Relaxed structures: HfVO4

In HfVO4, every V atom was replaced by Ge, Zr or W. Each began in the structure of HfVO4, and the atoms and the lattice relaxed within its symmetry.

HfWO4 (P4/mmm), relaxed in r2SCAN (VASP):
{"group": "P4/mmm", "cell": {"a": 3.552, "c": 4.885}, "sites": [["Hf", "1d", 0.5, 0.5, 0.5], ["O", "4i", 0, 0.5, 0.2419], ["W", "1a", 0, 0, 0]]}

HfGeO4 (P-4m2), held on the lattice of HfVO4, relaxed in r2SCAN (VASP):
{"group": "P-4m2", "cell": {"a": 3.449, "c": 5.119}, "sites": [["Ge", "1a", 0, 0, 0], ["Hf", "1c", 0.5, 0.5, 0.5], ["O", "2g", 0, 0.5, 0.1651], ["O", "2g", 0, 0.5, 0.6859]]}

HfGeO4 (P-4m2), held on the lattice of HfVO4, relaxed in PBE (VASP):
{"group": "P-4m2", "cell": {"a": 3.476, "c": 5.17}, "sites": [["Ge", "1a", 0, 0, 0], ["Hf", "1c", 0.5, 0.5, 0.5], ["O", "2g", 0, 0.5, 0.1677], ["O", "2g", 0, 0.5, 0.6858]]}
